Relaxed structures: ScAlO3

In ScAlO3, one O atom in 24 (next to 2 Al and 2 Sc) was replaced by N, F or P. All runs used one cell of 40 atoms, in which the atoms and the lattice relaxed.

N substituting for O (next to 2 Al and 2 Sc) in ScAlO3 (R32), 1 in 24, spin-polarized, relaxed in PBE:
{"group": "C2", "cell": {"a": 10.944, "b": 10.242, "c": 7.427, "beta": 94.9}, "sites": [["Al", "4c", 0.1015, 0.9998, 0.3956], ["Al", "4c", 0.1067, 0.5007, 0.4032], ["Al", "4c", 0.1467, 0.2499, 0.1027], ["Al", "4c", 0.1468, 0.7495, 0.102], ["N", "2b", 0, 0.3616, 0.5], ["O", "2a", 0, 0.1637, 0], ["O", "2a", 0, 0.6634, 0], ["O", "2b", 0, 0.8591, 0.5], ["O", "4c", 0.0699, 0.0692, 0.6418], ["O", "4c", 0.0717, 0.5738, 0.6421], ["O", "4c", 0.0813, 0.417, 0.1677], ["O", "4c", 0.0815, 0.9171, 0.1633], ["O", "4c", 0.1677, 0.6677, 0.3363], ["O", "4c", 0.1681, 0.1675, 0.335], ["O", "4c", 0.1787, 0.3203, 0.8594], ["O", "4c", 0.1803, 0.8208, 0.8607], ["O", "4c", 0.2465, 0.915, 0.4983], ["O", "4c", 0.2492, 0.6087, 0.0006], ["Sc", "4c", 0.1055, 0.4999, 0.8918], ["Sc", "4c", 0.1069, 0, 0.8961], ["Sc", "4c", 0.1434, 0.7526, 0.6066], ["Sc", "4c", 0.1461, 0.2466, 0.6049]]}

F substituting for O (next to 2 Al and 2 Sc) in ScAlO3 (R32), 1 in 24, spin-polarized, relaxed in PBE:
{"group": "C2", "cell": {"a": 10.895, "b": 10.247, "c": 7.462, "beta": 94.67}, "sites": [["Al", "4c", 0.1023, 0.9999, 0.3976], ["Al", "4c", 0.1082, 0.5073, 0.3909], ["Al", "4c", 0.1458, 0.7528, 0.0964], ["Al", "4c", 0.1471, 0.2501, 0.1037], ["F", "2b", 0, 0.3454, 0.5], ["O", "2a", 0, 0.1659, 0], ["O", "2a", 0, 0.665, 0], ["O", "2b", 0, 0.8599, 0.5], ["O", "4c", 0.0696, 0.5612, 0.6347], ["O", "4c", 0.0713, 0.0712, 0.6395], ["O", "4c", 0.0822, 0.9189, 0.1648], ["O", "4c", 0.0822, 0.4172, 0.169], ["O", "4c", 0.165, 0.6709, 0.3315], ["O", "4c", 0.1691, 0.1672, 0.3358], ["O", "4c", 0.179, 0.8221, 0.8608], ["O", "4c", 0.1798, 0.3208, 0.8609], ["O", "4c", 0.2486, 0.4149, 0.4961], ["O", "4c", 0.2493, 0.6111, 0.9997], ["Sc", "4c", 0.1059, 0.0024, 0.8944], ["Sc", "4c", 0.1071, 0.4996, 0.8938], ["Sc", "4c", 0.1413, 0.7492, 0.6118], ["Sc", "4c", 0.1555, 0.2453, 0.6101]]}

P substituting for O (next to 2 Al and 2 Sc) in ScAlO3 (R32), 1 in 24, spin-polarized, relaxed in PBE:
{"group": "C2", "cell": {"a": 11.393, "b": 10.395, "c": 7.356, "beta": 95.27}, "sites": [["Al", "4c", 0.0951, 0.0003, 0.3893], ["Al", "4c", 0.1319, 0.5044, 0.4107], ["Al", "4c", 0.1414, 0.7473, 0.0905], ["Al", "4c", 0.1447, 0.2536, 0.1047], ["O", "2a", 0, 0.1641, 0], ["O", "2a", 0, 0.6619, 0], ["O", "2b", 0, 0.8597, 0.5], ["O", "4c", 0.0685, 0.0646, 0.6484], ["O", "4c", 0.0803, 0.9144, 0.1611], ["O", "4c", 0.0863, 0.4216, 0.1679], ["O", "4c", 0.0947, 0.5808, 0.6379], ["O", "4c", 0.1621, 0.6695, 0.3277], ["O", "4c", 0.166, 0.1685, 0.3361], ["O", "4c", 0.1766, 0.3209, 0.8652], ["O", "4c", 0.1773, 0.822, 0.8635], ["O", "4c", 0.2336, 0.919, 0.4969], ["O", "4c", 0.2466, 0.6076, 0.0024], ["P", "2b", 0, 0.3537, 0.5], ["Sc", "4c", 0.1014, 0.4985, 0.8809], ["Sc", "4c", 0.1111, 0.0011, 0.9115], ["Sc", "4c", 0.1414, 0.7608, 0.6065], ["Sc", "4c", 0.1619, 0.2254, 0.6226]]}
